Relaxed structures: Ti3Zn3N

In Ti3Zn3N, one Zn atom in 12 (6-fold site) was replaced by Mg, Co or In. All runs used one cell of 28 atoms, in which the atoms and the lattice relaxed.

Ti3Zn3N (Fd-3m), relaxed in r2SCAN+rVV10:
{"group": "Fd-3m", "origin": 2, "cell": {"a": 11.364}, "sites": [["N", "16d", 0, 0, 0.5], ["Ti", "48f", 0.0557, 0.375, 0.875], ["Zn", "16c", 0, 0, 0], ["Zn", "32e", 0.041, 0.041, 0.209]]}

Ti3Zn3N (Fd-3m), relaxed in HSE12s:
{"group": "Fd-3m", "origin": 2, "cell": {"a": 11.435}, "sites": [["N", "16d", 0, 0, 0.5], ["Ti", "48f", 0.0519, 0.375, 0.875], ["Zn", "16c", 0, 0, 0], ["Zn", "32e", 0.04, 0.04, 0.21]]}

Mg substituting for Zn (6-fold site) in Ti3Zn3N (Fd-3m), 1 in 12, relaxed in r2SCAN:
{"group": "R-3m", "cell": {"a": 8.119, "c": 19.771}, "sites": [["Mg", "3b", 0, 0, 0.5], ["N", "3a", 0, 0, 0], ["N", "9d", 0, 0.5, 0.5], ["Ti", "18h", 0.0943, 0.5472, 0.6017], ["Ti", "18h", 0.0975, 0.5488, 0.8513], ["Zn", "6c", 0, 0, 0.2914], ["Zn", "9e", 0, 0.5, 0], ["Zn", "18h", 0.1039, 0.5519, 0.2658]]}

Mg substituting for Zn (6-fold site) in Ti3Zn3N (Fd-3m), 1 in 12, relaxed in PBEsol:
{"group": "R-3m", "cell": {"a": 8.069, "c": 19.642}, "sites": [["Mg", "3b", 0, 0, 0.5], ["N", "3a", 0, 0, 0], ["N", "9d", 0, 0.5, 0.5], ["Ti", "18h", 0.094, 0.547, 0.6016], ["Ti", "18h", 0.0977, 0.5488, 0.8514], ["Zn", "6c", 0, 0, 0.2911], ["Zn", "9e", 0, 0.5, 0], ["Zn", "18h", 0.1027, 0.5514, 0.2658]]}

Mg substituting for Zn (6-fold site) in Ti3Zn3N (Fd-3m), 1 in 12, relaxed in r2SCAN+rVV10:
{"group": "R-3m", "cell": {"a": 8.093, "c": 19.711}, "sites": [["Mg", "3b", 0, 0, 0.5], ["N", "3a", 0, 0, 0], ["N", "9d", 0, 0.5, 0.5], ["Ti", "18h", 0.0937, 0.5468, 0.6018], ["Ti", "18h", 0.0969, 0.5485, 0.8515], ["Zn", "6c", 0, 0, 0.2915], ["Zn", "9e", 0, 0.5, 0], ["Zn", "18h", 0.1042, 0.5521, 0.2658]]}

Mg substituting for Zn (6-fold site) in Ti3Zn3N (Fd-3m), 1 in 12, relaxed in HSE06:
{"group": "R-3m", "cell": {"a": 8.139, "c": 19.812}, "sites": [["Mg", "3b", 0, 0, 0.5], ["N", "3a", 0, 0, 0], ["N", "9d", 0, 0.5, 0.5], ["Ti", "18h", 0.0976, 0.5488, 0.601], ["Ti", "18h", 0.1, 0.55, 0.8505], ["Zn", "6c", 0, 0, 0.2904], ["Zn", "9e", 0, 0.5, 0], ["Zn", "18h", 0.1015, 0.5508, 0.2654]]}

Mg substituting for Zn (6-fold site) in Ti3Zn3N (Fd-3m), 1 in 12, relaxed in HSE12s:
{"group": "R-3m", "cell": {"a": 8.138, "c": 19.813}, "sites": [["Mg", "3b", 0, 0, 0.5], ["N", "3a", 0, 0, 0], ["N", "9d", 0, 0.5, 0.5], ["Ti", "18h", 0.0984, 0.5492, 0.6008], ["Ti", "18h", 0.1004, 0.5502, 0.8503], ["Zn", "6c", 0, 0, 0.2904], ["Zn", "9e", 0, 0.5, 0], ["Zn", "18h", 0.1018, 0.5509, 0.2654]]}

Co substituting for Zn (6-fold site) in Ti3Zn3N (Fd-3m), 1 in 12, relaxed in r2SCAN:
{"group": "R-3m", "cell": {"a": 7.997, "c": 19.81}, "sites": [["Co", "3a", 0, 0, 0], ["N", "3b", 0, 0, 0.5], ["N", "9e", 0, 0.5, 0], ["Ti", "18h", 0.0837, 0.5418, 0.3508], ["Ti", "18h", 0.0919, 0.5459, 0.102], ["Zn", "6c", 0, 0, 0.2109], ["Zn", "9d", 0, 0.5, 0.5], ["Zn", "18h", 0.1097, 0.2193, 0.0952]]}

Co substituting for Zn (6-fold site) in Ti3Zn3N (Fd-3m), 1 in 12, relaxed in PBEsol:
{"group": "R-3m", "cell": {"a": 7.945, "c": 19.693}, "sites": [["Co", "3a", 0, 0, 0], ["N", "3b", 0, 0, 0.5], ["N", "9e", 0, 0.5, 0], ["Ti", "18h", 0.0835, 0.5418, 0.351], ["Ti", "18h", 0.0918, 0.5459, 0.102], ["Zn", "6c", 0, 0, 0.2114], ["Zn", "9d", 0, 0.5, 0.5], ["Zn", "18h", 0.1102, 0.2203, 0.0951]]}

Co substituting for Zn (6-fold site) in Ti3Zn3N (Fd-3m), 1 in 12, relaxed in r2SCAN+rVV10:
{"group": "R-3m", "cell": {"a": 7.973, "c": 19.748}, "sites": [["Co", "3a", 0, 0, 0], ["N", "3b", 0, 0, 0.5], ["N", "9e", 0, 0.5, 0], ["Ti", "18h", 0.083, 0.5415, 0.351], ["Ti", "18h", 0.0912, 0.5456, 0.1022], ["Zn", "6c", 0, 0, 0.2108], ["Zn", "9d", 0, 0.5, 0.5], ["Zn", "18h", 0.1097, 0.2193, 0.0953]]}

Co substituting for Zn (6-fold site) in Ti3Zn3N (Fd-3m), 1 in 12, relaxed in HSE06:
{"group": "R-3m", "cell": {"a": 8.011, "c": 19.872}, "sites": [["Co", "3a", 0, 0, 0], ["N", "3b", 0, 0, 0.5], ["N", "9e", 0, 0.5, 0], ["Ti", "18h", 0.087, 0.5435, 0.3499], ["Ti", "18h", 0.0951, 0.5476, 0.1013], ["Zn", "6c", 0, 0, 0.212], ["Zn", "9d", 0, 0.5, 0.5], ["Zn", "18h", 0.1103, 0.2206, 0.0944]]}

Co substituting for Zn (6-fold site) in Ti3Zn3N (Fd-3m), 1 in 12, relaxed in HSE12s:
{"group": "R-3m", "cell": {"a": 8.01, "c": 19.88}, "sites": [["Co", "3a", 0, 0, 0], ["N", "3b", 0, 0, 0.5], ["N", "9e", 0, 0.5, 0], ["Ti", "18h", 0.0881, 0.544, 0.3497], ["Ti", "18h", 0.0958, 0.5479, 0.1011], ["Zn", "6c", 0, 0, 0.212], ["Zn", "9d", 0, 0.5, 0.5], ["Zn", "18h", 0.1102, 0.2203, 0.0943]]}

In substituting for Zn (6-fold site) in Ti3Zn3N (Fd-3m), 1 in 12, relaxed in r2SCAN:
{"group": "R-3m", "cell": {"a": 8.124, "c": 19.852}, "sites": [["In", "3b", 0, 0, 0.5], ["N", "3a", 0, 0, 0], ["N", "9d", 0, 0.5, 0.5], ["Ti", "18h", 0.0945, 0.5473, 0.6017], ["Ti", "18h", 0.0963, 0.5481, 0.8511], ["Zn", "6c", 0, 0, 0.2906], ["Zn", "9e", 0, 0.5, 0], ["Zn", "18h", 0.1003, 0.5502, 0.2681]]}

In substituting for Zn (6-fold site) in Ti3Zn3N (Fd-3m), 1 in 12, relaxed in PBEsol:
{"group": "R-3m", "cell": {"a": 8.072, "c": 19.72}, "sites": [["In", "3b", 0, 0, 0.5], ["N", "3a", 0, 0, 0], ["N", "9d", 0, 0.5, 0.5], ["Ti", "18h", 0.0941, 0.547, 0.6018], ["Ti", "18h", 0.0959, 0.548, 0.8512], ["Zn", "6c", 0, 0, 0.2902], ["Zn", "9e", 0, 0.5, 0], ["Zn", "18h", 0.0993, 0.5496, 0.2679]]}

In substituting for Zn (6-fold site) in Ti3Zn3N (Fd-3m), 1 in 12, relaxed in r2SCAN+rVV10:
{"group": "R-3m", "cell": {"a": 8.099, "c": 19.791}, "sites": [["In", "3b", 0, 0, 0.5], ["N", "3a", 0, 0, 0], ["N", "9d", 0, 0.5, 0.5], ["Ti", "18h", 0.0939, 0.5469, 0.6019], ["Ti", "18h", 0.0958, 0.5479, 0.8513], ["Zn", "6c", 0, 0, 0.2906], ["Zn", "9e", 0, 0.5, 0], ["Zn", "18h", 0.1006, 0.5503, 0.268]]}

In substituting for Zn (6-fold site) in Ti3Zn3N (Fd-3m), 1 in 12, relaxed in HSE06:
{"group": "R-3m", "cell": {"a": 8.138, "c": 19.913}, "sites": [["In", "3b", 0, 0, 0.5], ["N", "3a", 0, 0, 0], ["N", "9d", 0, 0.5, 0.5], ["Ti", "18h", 0.0976, 0.5488, 0.6012], ["Ti", "18h", 0.0987, 0.5494, 0.8501], ["Zn", "6c", 0, 0, 0.2895], ["Zn", "9e", 0, 0.5, 0], ["Zn", "18h", 0.0984, 0.5492, 0.2676]]}

In substituting for Zn (6-fold site) in Ti3Zn3N (Fd-3m), 1 in 12, relaxed in HSE12s:
{"group": "R-3m", "cell": {"a": 8.136, "c": 19.917}, "sites": [["In", "3b", 0, 0, 0.5], ["N", "3a", 0, 0, 0], ["N", "9d", 0, 0.5, 0.5], ["Ti", "18h", 0.0983, 0.5491, 0.6011], ["Ti", "18h", 0.0994, 0.5497, 0.8499], ["Zn", "6c", 0, 0, 0.2894], ["Zn", "9e", 0, 0.5, 0], ["Zn", "18h", 0.0988, 0.5494, 0.2676]]}
